Relaxed structures: Pd3Te2

Films of Pd3Te2 with (0001) faces were cut to different thicknesses. Each has the bulk's composition, and bare surfaces. The in-plane lattice was held at the bulk's, and all atoms relaxed.

Pd3Te2 (R32), relaxed in r2SCAN:
{"group": "R32", "cell": {"a": 6.796, "c": 8.067}, "sites": [["Pd", "9d", 0, 0.2449, 0], ["Te", "6c", 0, 0, 0.2614]]}

Pd3Te2 (R32), relaxed in PBEsol:
{"group": "R32", "cell": {"a": 6.732, "c": 7.945}, "sites": [["Pd", "9d", 0, 0.2442, 0], ["Te", "6c", 0, 0, 0.2656]]}

Pd3Te2 (R32), relaxed in r2SCAN+rVV10:
{"group": "R32", "cell": {"a": 6.762, "c": 8.004}, "sites": [["Pd", "9d", 0, 0.2442, 0], ["Te", "6c", 0, 0, 0.2641]]}

The (0001) surface of Pd3Te2 (R32), 5.3 Å film, relaxed in r2SCAN:
10
Lattice="6.7961 0 0 -3.3981 5.8856 0 0 0 16.7248" pbc="T T F"
Te 0 0 6.913
Pd 2.605 0.579 7.071
Pd 4.992 1.967 7.071
Pd 2.597 3.34 7.071
Te 0 3.924 7.506
Te 3.398 1.962 9.219
Pd -0.801 2.545 9.654
Pd 1.594 3.919 9.654
Pd -0.793 5.307 9.654
Te 0 0 9.812

The (0001) surface of Pd3Te2 (R32), 5.3 Å film, relaxed in PBEsol:
10
Lattice="6.7318 0 0 -3.3659 5.8299 0 0 0 16.7248" pbc="T T F"
Te 0 0 6.918
Pd 2.57 0.576 7.087
Pd 4.948 1.938 7.087
Pd 2.58 3.316 7.087
Te 0 3.887 7.491
Te 3.366 1.943 9.234
Pd -0.786 2.514 9.638
Pd 1.582 3.892 9.638
Pd -0.796 5.254 9.638
Te 0 0 9.807

The (0001) surface of Pd3Te2 (R32), 5.3 Å film, relaxed in r2SCAN+rVV10:
10
Lattice="6.7617 0 0 -3.3808 5.8558 0 0 0 16.7248" pbc="T T F"
Te 0 0 6.912
Pd 2.593 0.577 7.075
Pd 4.965 1.957 7.075
Pd 2.584 3.322 7.075
Te 0 3.904 7.491
Te 3.381 1.952 9.234
Pd -0.797 2.534 9.65
Pd 1.585 3.899 9.65
Pd -0.788 5.279 9.65
Te 0 0 9.812

The (0001) surface of Pd3Te2 (R32), 7.9 Å film, relaxed in r2SCAN:
15
Lattice="6.7961 0 0 -3.3981 5.8856 0 0 0 19.3731" pbc="T T F"
Te 0 0 6.209
Pd 2.446 0.526 7.095
Pd 5.117 1.855 7.095
Pd 2.631 3.504 7.095
Te 0 3.924 7.503
Te 3.398 1.962 9.067
Pd -0.807 2.526 9.687
Pd 1.614 3.924 9.687
Pd -0.807 5.321 9.687
Te 0 0 10.306
Te 0 3.924 11.87
Pd 1.719 0.107 12.278
Pd 5.844 1.435 12.278
Pd 2.631 4.343 12.278
Te 3.398 1.962 13.164

The (0001) surface of Pd3Te2 (R32), 7.9 Å film, relaxed in PBEsol:
15
Lattice="6.7318 0 0 -3.3659 5.8299 0 0 0 19.3731" pbc="T T F"
Te 0 0 6.409
Pd 2.463 0.552 7.132
Pd 5.022 1.857 7.132
Pd 2.612 3.421 7.132
Te 0 3.887 7.507
Te 3.366 1.943 9.16
Pd -0.799 2.502 9.687
Pd 1.599 3.887 9.687
Pd -0.799 5.271 9.687
Te 0 0 10.213
Te 0 3.887 11.866
Pd 1.657 0.086 12.241
Pd 5.829 1.392 12.241
Pd 2.612 4.352 12.241
Te 3.366 1.943 12.964

The (0001) surface of Pd3Te2 (R32), 7.9 Å film, relaxed in r2SCAN+rVV10:
15
Lattice="6.7617 0 0 -3.3808 5.8558 0 0 0 19.3731" pbc="T T F"
Te 0 0 6.252
Pd 2.448 0.539 7.11
Pd 5.071 1.851 7.11
Pd 2.623 3.466 7.11
Te 0 3.904 7.497
Te 3.381 1.952 9.109
Pd -0.802 2.515 9.687
Pd 1.604 3.904 9.687
Pd -0.802 5.293 9.687
Te 0 0 10.264
Te 0 3.904 11.876
Pd 1.69 0.101 12.263
Pd 5.829 1.413 12.263
Pd 2.623 4.341 12.263
Te 3.381 1.952 13.121

The (0001) surface of Pd3Te2 (R32), 10.6 Å film, relaxed in r2SCAN:
20
Lattice="6.7961 0 0 -3.3981 5.8856 0 0 0 22.0213" pbc="T T F"
Te 0 0 6.427
Pd 2.493 0.563 7.111
Pd 5.062 1.878 7.111
Pd 2.639 3.445 7.111
Te 0 3.924 7.469
Te 3.398 1.962 9.138
Pd -0.794 2.495 9.684
Pd 1.634 3.951 9.684
Pd -0.841 5.325 9.684
Te 0 0 10.221
Te 0 3.924 11.8
Pd -0.794 1.429 12.337
Pd 2.557 4.484 12.337
Pd -1.764 5.858 12.337
Te 3.398 1.962 12.883
Te 0 0 14.552
Pd 2.639 0.478 14.91
Pd 5.062 2.046 14.91
Pd 2.493 3.361 14.91
Te 0 3.924 15.594

The (0001) surface of Pd3Te2 (R32), 10.6 Å film, relaxed in PBEsol:
20
Lattice="6.7318 0 0 -3.3659 5.8299 0 0 0 22.0213" pbc="T T F"
Te 0 0 6.679
Pd 2.506 0.573 7.166
Pd 4.982 1.883 7.166
Pd 2.61 3.373 7.166
Te 0 3.887 7.505
Te 3.366 1.943 9.228
Pd -0.791 2.477 9.712
Pd 1.616 3.907 9.712
Pd -0.826 5.276 9.712
Te 0 0 10.178
Te 0 3.887 11.843
Pd -0.791 1.41 12.309
Pd 2.54 4.44 12.309
Pd -1.75 5.81 12.309
Te 3.366 1.943 12.794
Te 0 0 14.516
Pd 2.61 0.513 14.855
Pd 4.982 2.003 14.855
Pd 2.506 3.313 14.855
Te 0 3.887 15.342

The (0001) surface of Pd3Te2 (R32), 10.6 Å film, relaxed in r2SCAN+rVV10:
20
Lattice="6.7617 0 0 -3.3808 5.8558 0 0 0 22.0213" pbc="T T F"
Te 0 0 6.489
Pd 2.494 0.569 7.135
Pd 5.022 1.875 7.135
Pd 2.627 3.412 7.135
Te 0 3.904 7.476
Te 3.381 1.952 9.181
Pd -0.79 2.486 9.696
Pd 1.623 3.928 9.696
Pd -0.833 5.297 9.696
Te 0 0 10.202
Te 0 3.904 11.819
Pd -0.79 1.418 12.325
Pd 2.548 4.462 12.325
Pd -1.758 5.831 12.325
Te 3.381 1.952 12.84
Te 0 0 14.545
Pd 2.627 0.492 14.886
Pd 5.022 2.029 14.886
Pd 2.494 3.334 14.886
Te 0 3.904 15.532
